Relaxed structures: Sc3InN4

In Sc3InN4, every In atom was replaced by Al or Ga. Each began in the structure of Sc3InN4, and the atoms and the lattice relaxed within its symmetry.

Sc3InN4 (Cmmm), relaxed in r2SCAN:
{"group": "Cmmm", "cell": {"a": 6.388, "b": 9.11, "c": 3.216}, "sites": [["In", "2b", 0, 0.5, 0], ["N", "4h", 0.2425, 0, 0.5], ["N", "4i", 0, 0.2437, 0], ["Sc", "2a", 0, 0, 0], ["Sc", "4f", 0.25, 0.25, 0.5]]}

Sc3AlN4 (Cmmm), relaxed in r2SCAN:
{"group": "Cmmm", "cell": {"a": 6.203, "b": 8.834, "c": 3.111}, "sites": [["Al", "2b", 0, 0.5, 0], ["N", "4h", 0.2364, 0.5, 0.5], ["N", "4i", 0, 0.2536, 0], ["Sc", "2a", 0, 0, 0], ["Sc", "4f", 0.25, 0.25, 0.5]]}

Sc3GaN4 (Cmmm), relaxed in r2SCAN:
{"group": "Cmmm", "cell": {"a": 6.217, "b": 8.975, "c": 3.135}, "sites": [["Ga", "2b", 0, 0.5, 0], ["N", "4h", 0.2406, 0.5, 0.5], ["N", "4i", 0, 0.2465, 0], ["Sc", "2a", 0, 0, 0], ["Sc", "4f", 0.25, 0.25, 0.5]]}

Sc3GaN4 (Cmmm), relaxed in PBEsol:
{"group": "Cmmm", "cell": {"a": 6.179, "b": 8.936, "c": 3.12}, "sites": [["Ga", "2b", 0, 0.5, 0], ["N", "4h", 0.2414, 0.5, 0.5], ["N", "4i", 0, 0.2458, 0], ["Sc", "2a", 0, 0, 0], ["Sc", "4f", 0.25, 0.25, 0.5]]}

Sc3GaN4 (Cmmm), held on the lattice of Sc3InN4, relaxed in r2SCAN:
{"group": "Cmmm", "cell": {"a": 6.388, "b": 9.11, "c": 3.216}, "sites": [["Ga", "2b", 0, 0.5, 0], ["N", "4h", 0.242, 0.5, 0.5], ["N", "4i", 0, 0.2465, 0], ["Sc", "2a", 0, 0, 0], ["Sc", "4f", 0.25, 0.25, 0.5]]}

Sc3GaN4 (Cmmm), held on the lattice of Sc3InN4, relaxed in PBEsol:
{"group": "Cmmm", "cell": {"a": 6.347, "b": 9.067, "c": 3.199}, "sites": [["Ga", "2b", 0, 0.5, 0], ["N", "4h", 0.2428, 0.5, 0.5], ["N", "4i", 0, 0.2459, 0], ["Sc", "2a", 0, 0, 0], ["Sc", "4f", 0.25, 0.25, 0.5]]}
